Crystal record: Mg3LiAu2 (P-3m1)

Mg3LiAu2 was modelled from MgAu (Pm-3m) by replacing 33.3% of the Au by Li in an ordered pattern.

How was it computed?
We optimised the atoms and lattice with plane-wave PBEsol in VASP, keeping the symmetry. For comparison we relaxed it with the machine-learned potential MACE-MPA-0.

Computing times, on virtual CPUs of a shared server
Method | k-points | One run
PBEsol (VASP) | 10×10×7 | 2.7 min on 1 CPU
r2SCAN (VASP) | 10×10×7 | 4.9 min on 2 CPUs
MACE-MPA-0 | n/a | under 1 s on 1 CPU
One run is the wall time to compute the 6-atom cell from scratch, at fixed geometry with those k-points, plus any analysis of its bands, orbitals and charges, which differs between methods.

The density of states is a broadened average over interpolated bands, and can be 20% or more from the value at the Fermi level itself.

What does the calculation predict?
Property | PBEsol | MACE-MPA-0
Formation energy (eV/atom) | −0.534 | −0.533
Volume per atom (Å³) | 17.29 | 18.00
Bulk modulus (GPa) | n/a | 57
Density of states within 0.4 eV of E_F (states/eV per atom) | 0.28 | n/a

It has no band gap in PBEsol.

What is known of its stability?
At 0 K, MACE-MPA-0 finds no imaginary vibration in a supercell of 48 atoms. Its PBEsol energy of mixing from MgAu and MgLi in the Pm-3m structure is −109 meV/atom.

Where are the atoms?
The crystal is trigonal (P-3m1). Its primitive cell in fractional coordinates:
a, b, c = 4.598, 4.598, 5.667 Å; α, β, γ = 90°, 90°, 120°
Mg 0 0 0.5
Mg 0.3333 0.6667 0.8168
Mg 0.6667 0.3333 0.1832
Li 0 0 0
Au 0.3333 0.6667 0.3082
Au 0.6667 0.3333 0.6918